Computed properties of Ba2Sb2O7 (C2/m)

Ba2Sb2O7 was derived from Ba2As2O7 (C2/m) by replacing As by Sb.

How was it computed?
r2SCAN: meta-GGA DFT (VASP), gave the structure
PBEsol: plane-wave DFT (VASP), relaxed for itself
MACE-MPA-0: machine-learned potential, relaxed for itself

Computing times, on virtual CPUs of a shared Intel Xeon server
Method | k-points | One run
r2SCAN (VASP) | 4×4×5 | not given
r2SCAN (GPAW) | 4×4×5 | 16 min on 8 CPUs
PBEsol (VASP) | 4×4×5 | not given
revTPSS (VASP) | 4×4×5 | not given
HLE17 (VASP) | 4×4×5 | not given
MACE-MPA-0 | n/a | under 1 s on 1 CPU
One run is the wall time to compute the 11-atom cell from scratch, at fixed geometry with those k-points, plus any analysis of its bands, orbitals and charges, which differs between methods.

The cell's proportions changed by 29% as it relaxed. Spin-orbit coupling is left out of the properties listed below, though the crystal holds Sb.

Where are the atoms?
data_Ba2Sb2O7
_symmetry_space_group_name_H-M 'C2/m'
_symmetry_Int_Tables_number 12
_cell_length_a 6.866
_cell_length_b 11.42
_cell_length_c 5.777
_cell_angle_alpha 90
_cell_angle_beta 104.08
_cell_angle_gamma 90
loop_
_atom_site_label
_atom_site_fract_x
_atom_site_fract_y
_atom_site_fract_z
O1 0 0 0.5
O2 0.5642 0 0.3039
O3 0.2159 0.1424 0.2235
Sb1 0.2477 0 0.3898
Ba1 0 0.3119 0

Ba has 6 O at 2.59 to 2.74 Å; Sb has 5 O at 1.87 to 2.34 Å.

What does the calculation predict?
Band gap (eV): r2SCAN gives 2.99, PBEsol gives 2.24
Formation energy (eV/atom): r2SCAN gives −2.123, PBEsol gives −1.992, MACE-MPA-0 gives −2.070
Volume per atom (Å³): r2SCAN gives 19.97, PBEsol gives 19.79, MACE-MPA-0 gives 20.84
Bulk modulus (GPa): MACE-MPA-0 gives 66
Harmonic-mean electron mass (m_e): r2SCAN gives 0.554, PBEsol gives 0.551

In r2SCAN the gap is indirect; the valence edge is mainly O p; the conduction edge is mainly O p and Sb s. The hybrid HSE06 in the program VASP has no result, as it relaxes the crystal to another structure.

What is known of its stability?
At 0 K, MACE-MPA-0 finds no imaginary vibration at the zone centre.